Relaxed structures: Mg4ZnO5

In Mg4ZnO5, every O atom was replaced by S or Se. Each began in the structure of Mg4ZnO5, and the atoms and the lattice relaxed within its symmetry.

Mg4ZnO5 (C2/m), relaxed in PBE (VASP):
{"group": "C2/m", "cell": {"a": 10.003, "b": 3.018, "c": 7.387, "beta": 119.55}, "sites": [["Mg", "4i", 0.0981, 0, 0.3977], ["Mg", "4i", 0.202, 0.5, 0.7995], ["O", "2d", 0, 0.5, 0.5], ["O", "4i", 0.1032, 0, 0.8971], ["O", "4i", 0.2017, 0.5, 0.3038], ["Zn", "2b", 0, 0.5, 0]]}

Mg4ZnO5 (C2/m), relaxed in PBEsol (SIESTA):
{"group": "C2/m", "cell": {"a": 9.939, "b": 3.001, "c": 7.34, "beta": 119.5}, "sites": [["Mg", "4i", 0.0983, 0, 0.3974], ["Mg", "4i", 0.2018, 0.5, 0.8], ["O", "2d", 0, 0.5, 0.5], ["O", "4i", 0.1023, 0, 0.8984], ["O", "4i", 0.2011, 0.5, 0.3025], ["Zn", "2b", 0, 0.5, 0]]}

Mg4ZnS5 (C2/m), relaxed in PBEsol (SIESTA):
{"group": "C2/m", "cell": {"a": 12.153, "b": 3.668, "c": 8.978, "beta": 119.43}, "sites": [["Mg", "4i", 0.1003, 0, 0.3987], ["Mg", "4i", 0.2, 0.5, 0.8012], ["S", "2d", 0, 0.5, 0.5], ["S", "4i", 0.0973, 0, 0.9034], ["S", "4i", 0.1983, 0.5, 0.2964], ["Zn", "2b", 0, 0.5, 0]]}

Mg4ZnSe5 (C2/m), relaxed in PBEsol (SIESTA):
{"group": "C2/m", "cell": {"a": 12.816, "b": 3.864, "c": 9.467, "beta": 119.45}, "sites": [["Mg", "4i", 0.1006, 0, 0.3992], ["Mg", "4i", 0.1998, 0.5, 0.8014], ["Se", "2d", 0, 0.5, 0.5], ["Se", "4i", 0.097, 0, 0.9037], ["Se", "4i", 0.1979, 0.5, 0.2957], ["Zn", "2b", 0, 0.5, 0]]}
